Relaxed structures: Cu2CdSiSe2Te2

In Cu2CdSiSe2Te2, every Cu atom was replaced by Li or Au. Each began in the structure of Cu2CdSiSe2Te2, and the atoms and the lattice relaxed within its symmetry.

Cu2CdSiSe2Te2 (Fmm2), relaxed in PBEsol (VASP):
{"group": "Fmm2", "cell": {"a": 8.322, "b": 8.388, "c": 11.286}, "sites": [["Cd", "4a", 0, 0, 0.228], ["Cu", "8b", 0.25, 0.25, 0.5], ["Se", "8d", 0.2233, 0, 0.6034], ["Si", "4a", 0, 0, 0.7294], ["Te", "8c", 0, 0.2315, 0.8726]]}

Cu2CdSiSe2Te2 (Fmm2), relaxed in SG4 (VASP):
{"group": "Fmm2", "cell": {"a": 8.32, "b": 8.39, "c": 11.227}, "sites": [["Cd", "4a", 0, 0, 0.2272], ["Cu", "8b", 0.25, 0.25, 0.0005], ["Se", "8d", 0.2224, 0, 0.6032], ["Si", "4a", 0, 0, 0.7295], ["Te", "8c", 0, 0.2311, 0.8726]]}

Li2CdSiSe2Te2 (Fmm2), relaxed in SG4 (VASP):
{"group": "Fmm2", "cell": {"a": 8.224, "b": 8.612, "c": 11.904}, "sites": [["Cd", "4a", 0, 0, 0.2316], ["Li", "8b", 0.25, 0.25, 0.0053], ["Se", "8d", 0.2206, 0, 0.6098], ["Si", "4a", 0, 0, 0.7283], ["Te", "8c", 0, 0.2265, 0.8596]]}

Li2CdSiSe2Te2 (Fmm2), relaxed in HSE06 (VASP):
{"group": "Fmm2", "cell": {"a": 8.319, "b": 8.649, "c": 12.033}, "sites": [["Cd", "4a", 0, 0, 0.2325], ["Li", "8b", 0.25, 0.25, 0.0041], ["Se", "8d", 0.2189, 0, 0.612], ["Si", "4a", 0, 0, 0.7279], ["Te", "8c", 0, 0.225, 0.8584]]}

Li2CdSiSe2Te2 (Fmm2), relaxed in r2SCAN50 (VASP):
{"group": "Fmm2", "cell": {"a": 8.245, "b": 8.564, "c": 11.96}, "sites": [["Cd", "4a", 0, 0, 0.2324], ["Li", "8b", 0.25, 0.25, 0.0036], ["Se", "8d", 0.2187, 0, 0.6131], ["Si", "4a", 0, 0, 0.7279], ["Te", "8c", 0, 0.2249, 0.8579]]}

Au2CdSiSe2Te2 (Fmm2), unstable to distortion according to a learned potential, relaxed in SG4 (VASP):
{"group": "Fmm2", "cell": {"a": 8.563, "b": 8.684, "c": 11.751}, "sites": [["Au", "8b", 0.25, 0.25, 0.4989], ["Cd", "4a", 0, 0, 0.23], ["Se", "8d", 0.2223, 0, 0.6147], ["Si", "4a", 0, 0, 0.7291], ["Te", "8c", 0, 0.2297, 0.8616]]}

Au2CdSiSe2Te2 (Fmm2), unstable to distortion according to a learned potential, relaxed in r2SCAN (GPAW):
{"group": "Fmm2", "cell": {"a": 8.644, "b": 8.721, "c": 11.937}, "sites": [["Au", "8b", 0.25, 0.25, 0.0044], ["Cd", "4a", 0, 0, 0.7696], ["Se", "8d", 0.2205, 0, 0.3818], ["Si", "4a", 0, 0, 0.27], ["Te", "8c", 0, 0.2296, 0.1394]]}

Au2CdSiSe2Te2 (Fmm2), unstable to distortion according to a learned potential, relaxed in HSE06 (VASP):
{"group": "Fmm2", "cell": {"a": 8.633, "b": 8.709, "c": 11.924}, "sites": [["Au", "8b", 0.25, 0.25, 0.4975], ["Cd", "4a", 0, 0, 0.2326], ["Se", "8d", 0.2198, 0, 0.6174], ["Si", "4a", 0, 0, 0.7281], ["Te", "8c", 0, 0.2271, 0.8595]]}

Au2CdSiSe2Te2 (Fmm2), unstable to distortion according to a learned potential, relaxed in r2SCAN50 (VASP):
{"group": "Fmm2", "cell": {"a": 8.537, "b": 8.628, "c": 11.81}, "sites": [["Au", "8b", 0.25, 0.25, 0.4973], ["Cd", "4a", 0, 0, 0.2315], ["Se", "8d", 0.2187, 0, 0.6188], ["Si", "4a", 0, 0, 0.7289], ["Te", "8c", 0, 0.2274, 0.8585]]}
